Relaxed structures: AuAg5Zn6

In AuAg5Zn6, one Zn atom in 18 (next to 6 Ag and 2 Au) was replaced by Al or Ga. All runs used one cell of 36 atoms, in which the atoms and the lattice relaxed.

AuAg5Zn6 (Cmmm), relaxed in HSEsol (doubtful: the k-mesh, or the interpolation on it, may be too coarse):
{"group": "Cmmm", "cell": {"a": 4.301, "b": 12.915, "c": 6.615}, "sites": [["Ag", "2a", 0, 0, 0], ["Ag", "4i", 0, 0.3334, 0], ["Ag", "4j", 0, 0.3308, 0.5], ["Au", "2d", 0, 0, 0.5], ["Zn", "4l", 0, 0.5, 0.2541], ["Zn", "8n", 0, 0.1654, 0.2502]]}

AuAg5Zn6 (Cmmm), relaxed in HSE06 (doubtful: the k-mesh, or the interpolation on it, may be too coarse):
{"group": "Cmmm", "cell": {"a": 4.362, "b": 13.101, "c": 6.713}, "sites": [["Ag", "2a", 0, 0, 0], ["Ag", "4i", 0, 0.3334, 0], ["Ag", "4j", 0, 0.3303, 0.5], ["Au", "2d", 0, 0, 0.5], ["Zn", "4l", 0, 0.5, 0.2553], ["Zn", "8n", 0, 0.165, 0.2504]]}

Al substituting for Zn (next to 6 Ag and 2 Au) in AuAg5Zn6 (Cmmm), 1 in 18, relaxed in r2SCAN (doubtful: the k-mesh, or the interpolation on it, may be too coarse):
36
Lattice="-4.3489 0 6.5632 6.5231 -6.5375 -0.0002 6.5231 6.5375 -0.0002" pbc="T T T"
Ag 2.178 -2.172 0.008
Ag 4.366 0 0.011
Ag 2.178 2.172 0.008
Zn 6.517 -4.364 1.627
Zn 4.353 -2.178 1.639
Zn 8.697 -2.146 1.64
Zn 8.697 2.146 1.64
Zn 4.353 2.178 1.639
Zn 6.517 4.364 1.627
Al 2.171 0 1.693
Zn 6.539 0 1.688
Zn 10.86 0 1.666
Ag 4.353 -4.32 3.287
Ag 2.171 -2.247 3.287
Ag 6.521 -2.23 3.287
Au 0.013 0 3.252
Au 4.327 0 3.257
Au 8.707 0 3.3
Ag 2.171 2.247 3.287
Ag 6.521 2.23 3.287
Ag 4.353 4.32 3.287
Zn 2.176 -4.377 4.932
Zn -0.002 -2.151 4.927
Zn 4.349 -2.16 4.921
Zn -2.157 0 4.895
Zn 2.171 0 4.889
Zn 6.51 0 4.88
Zn -0.002 2.151 4.927
Zn 4.349 2.16 4.921
Zn 2.176 4.377 4.932
Ag 2.176 -2.167 6.559
Ag 6.517 -2.172 6.556
Ag 4.342 0 6.554
Ag 8.687 0 6.553
Ag 2.176 2.167 6.559
Ag 6.517 2.172 6.556

Al substituting for Zn (next to 6 Ag and 2 Au) in AuAg5Zn6 (Cmmm), 1 in 18, relaxed in PBEsol (doubtful: the k-mesh, or the interpolation on it, may be too coarse):
36
Lattice="-4.317 0 6.5228 6.4754 -6.4859 -0.0001 6.4754 6.4859 -0.0001" pbc="T T T"
Ag 2.161 -2.159 0.008
Ag 4.332 0 0.011
Ag 2.161 2.159 0.008
Zn 6.464 -4.323 1.618
Zn 4.326 -2.171 1.628
Zn 8.635 -2.137 1.63
Zn 8.635 2.137 1.63
Zn 4.326 2.171 1.628
Zn 6.464 4.323 1.618
Al 2.154 0 1.668
Zn 6.489 0 1.667
Zn 10.784 0 1.651
Au 0.015 0 3.236
Au 4.295 0 3.231
Ag 4.319 -4.294 3.271
Ag 2.155 -2.218 3.265
Ag 6.476 -2.203 3.268
Au 8.642 0 3.276
Ag 2.155 2.218 3.265
Ag 6.476 2.203 3.268
Ag 4.319 4.294 3.271
Zn 2.16 -4.339 4.903
Zn -0.001 -2.14 4.898
Zn 4.316 -2.143 4.888
Zn -2.144 0 4.874
Zn 2.159 0 4.87
Zn 6.461 0 4.857
Zn -0.001 2.14 4.898
Zn 4.316 2.143 4.888
Zn 2.16 4.339 4.903
Ag 2.162 -2.15 6.518
Ag 6.468 -2.154 6.514
Ag 4.313 0 6.519
Ag 8.623 0 6.516
Ag 2.162 2.15 6.518
Ag 6.468 2.154 6.514

Al substituting for Zn (next to 6 Ag and 2 Au) in AuAg5Zn6 (Cmmm), 1 in 18, relaxed in HSE06 (doubtful: the k-mesh, or the interpolation on it, may be too coarse):
36
Lattice="-4.4374 0 6.488 6.6555 -6.668 -0.0004 6.6555 6.668 -0.0004" pbc="T T T"
Ag 2.224 -2.212 0.015
Ag 6.656 -2.218 0
Ag 4.444 0 0.022
Ag 2.224 2.212 0.015
Ag 6.656 2.218 0
Zn 6.646 -4.458 1.611
Zn 4.447 -2.215 1.631
Zn 8.874 -2.185 1.626
Zn 11.086 0 1.648
Zn 4.447 2.215 1.631
Zn 8.874 2.185 1.626
Zn 6.646 4.458 1.611
Al 2.215 0 1.677
Zn 6.664 0 1.685
Ag 4.441 -4.403 3.245
Ag 2.215 -2.282 3.243
Au 0.028 0 3.202
Au 4.394 0 3.222
Ag 2.215 2.282 3.243
Ag 4.441 4.403 3.245
Ag 6.657 -2.282 3.254
Au 8.885 0 3.259
Ag 6.657 2.282 3.254
Zn -2.193 0 4.821
Zn 2.205 0 4.843
Zn 6.638 0 4.812
Zn 2.226 -4.466 4.866
Zn -0.003 -2.179 4.864
Zn 4.434 -2.202 4.862
Zn -0.003 2.179 4.864
Zn 4.434 2.202 4.862
Zn 2.226 4.466 4.866
Ag 6.65 -2.224 6.476
Ag 4.429 0 6.48
Ag 8.871 0 6.472
Ag 6.65 2.224 6.476

Ga substituting for Zn (next to 6 Ag and 2 Au) in AuAg5Zn6 (Cmmm), 1 in 18, relaxed in r2SCAN (doubtful: the k-mesh, or the interpolation on it, may be too coarse):
36
Lattice="-4.351 0 6.5781 6.5261 -6.5329 -0.0002 6.5261 6.5329 -0.0002" pbc="T T T"
Ag 10.879 -2.161 0.004
Ag 8.717 0 0.034
Ag 10.879 2.161 0.004
Zn 6.52 -4.372 1.649
Zn 4.352 -2.171 1.631
Zn 8.705 -2.178 1.643
Zn 4.352 2.171 1.631
Zn 8.705 2.178 1.643
Zn 6.52 4.372 1.649
Ga 2.17 0 1.678
Zn 6.512 0 1.658
Zn 10.897 0 1.698
Ag 4.351 -4.296 3.295
Ag 2.178 -2.235 3.318
Ag 6.523 -2.221 3.28
Au 0.011 0 3.321
Au 4.352 0 3.28
Au 8.689 0 3.256
Ag 2.178 2.235 3.318
Ag 6.523 2.221 3.28
Ag 4.351 4.296 3.295
Zn 2.167 -4.39 4.927
Zn -0.002 -2.175 4.941
Zn 4.36 -2.142 4.944
Zn -2.193 0 4.867
Zn 2.203 0 4.94
Zn 6.517 0 4.89
Zn 4.36 2.142 4.944
Zn -0.002 2.175 4.941
Zn 2.167 4.39 4.927
Ag 0.008 0 6.55
Ag 4.344 -4.358 6.558
Ag 2.179 -2.186 6.576
Ag 8.679 0 6.562
Ag 2.179 2.186 6.576
Ag 4.344 4.358 6.558

Ga substituting for Zn (next to 6 Ag and 2 Au) in AuAg5Zn6 (Cmmm), 1 in 18, relaxed in PBEsol (doubtful: the k-mesh, or the interpolation on it, may be too coarse):
36
Lattice="-4.3181 0 6.536 6.4768 -6.4805 -0.0003 6.4768 6.4805 -0.0003" pbc="T T T"
Ag 8.647 0 0.027
Zn 6.465 -4.327 1.635
Zn 4.326 -2.164 1.623
Zn 8.638 -2.159 1.633
Zn 6.469 0 1.646
Zn 4.326 2.164 1.623
Zn 8.638 2.159 1.633
Zn 6.465 4.327 1.635
Ga 2.153 0 1.654
Zn 10.809 0 1.673
Au 8.628 0 3.246
Ag 4.317 -4.275 3.277
Ag 2.16 -2.207 3.287
Ag 6.476 -2.196 3.265
Au 0.008 0 3.29
Au 4.318 0 3.254
Ag 2.16 2.207 3.287
Ag 6.476 2.196 3.265
Ag 4.317 4.275 3.277
Zn 2.153 -4.345 4.901
Zn 0 -2.156 4.909
Zn 4.323 -2.131 4.907
Zn -2.171 0 4.855
Zn 2.18 0 4.907
Zn 6.467 0 4.867
Zn 4.323 2.131 4.907
Zn 0 2.156 4.909
Zn 2.153 4.345 4.901
Ag 4.314 -4.319 6.522
Ag 2.165 -2.164 6.534
Ag 6.474 -2.146 6.534
Ag 0.01 0 6.518
Ag 8.615 0 6.524
Ag 6.474 2.146 6.534
Ag 2.165 2.164 6.534
Ag 4.314 4.319 6.522

Ga substituting for Zn (next to 6 Ag and 2 Au) in AuAg5Zn6 (Cmmm), 1 in 18, relaxed in HSEsol (doubtful: the k-mesh, or the interpolation on it, may be too coarse):
36
Lattice="-4.344 0 6.5033 6.5154 -6.5213 -0.0004 6.5154 6.5213 -0.0004" pbc="T T T"
Ag 8.693 0 0.012
Zn 6.502 -4.354 1.626
Zn 4.353 -2.174 1.622
Zn 8.689 -2.16 1.628
Zn 4.353 2.174 1.622
Zn 8.689 2.16 1.628
Zn 6.502 4.354 1.626
Ga 2.169 0 1.654
Zn 6.515 0 1.651
Zn 10.864 0 1.661
Au 4.341 0 3.241
Au 8.684 0 3.243
Ag 4.343 -4.307 3.258
Ag 2.171 -2.22 3.264
Ag 6.515 -2.21 3.254
Au 0.007 0 3.257
Ag 2.171 2.22 3.264
Ag 6.515 2.21 3.254
Ag 4.343 4.307 3.258
Zn -2.173 0 4.828
Zn 6.506 0 4.839
Zn 2.17 -4.37 4.875
Zn -0.001 -2.157 4.88
Zn 4.345 -2.149 4.877
Zn 2.182 0 4.873
Zn 4.345 2.149 4.877
Zn -0.001 2.157 4.88
Zn 2.17 4.37 4.875
Ag 4.341 -4.346 6.497
Ag 2.176 -2.176 6.501
Ag 6.512 -2.166 6.498
Ag 0.011 0 6.497
Ag 8.671 0 6.491
Ag 2.176 2.176 6.501
Ag 6.512 2.166 6.498
Ag 4.341 4.346 6.497

Ga substituting for Zn (next to 6 Ag and 2 Au) in AuAg5Zn6 (Cmmm), 1 in 18, relaxed in HSE06 (doubtful: the k-mesh, or the interpolation on it, may be too coarse):
36
Lattice="-4.4063 0 6.5987 6.6091 -6.6172 -0.0003 6.6091 6.6172 -0.0003" pbc="T T T"
Ag 11.016 -2.197 -0.001
Ag 8.823 0 0.023
Ag 11.016 2.197 -0.001
Zn 4.411 -2.193 1.646
Zn 4.411 2.193 1.646
Zn 6.601 -4.429 1.656
Zn 8.813 -2.193 1.653
Ga 2.202 0 1.69
Zn 6.6 0 1.676
Zn 11.028 0 1.7
Zn 8.813 2.193 1.653
Zn 6.601 4.429 1.656
Ag 4.406 -4.356 3.302
Ag 2.204 -2.259 3.319
Ag 6.607 -2.249 3.296
Au 0.013 0 3.314
Au 4.403 0 3.294
Au 8.803 0 3.276
Ag 6.607 2.249 3.296
Ag 2.204 2.259 3.319
Ag 4.406 4.356 3.302
Zn 2.2 -4.445 4.94
Zn -0.002 -2.189 4.949
Zn -2.21 0 4.877
Zn 2.218 0 4.948
Zn 6.601 0 4.902
Zn -0.002 2.189 4.949
Zn 2.2 4.445 4.94
Zn 4.41 -2.173 4.953
Zn 4.41 2.173 4.953
Ag 4.402 -4.414 6.588
Ag 2.205 -2.215 6.597
Ag 0.005 0 6.581
Ag 8.796 0 6.585
Ag 2.205 2.215 6.597
Ag 4.402 4.414 6.588
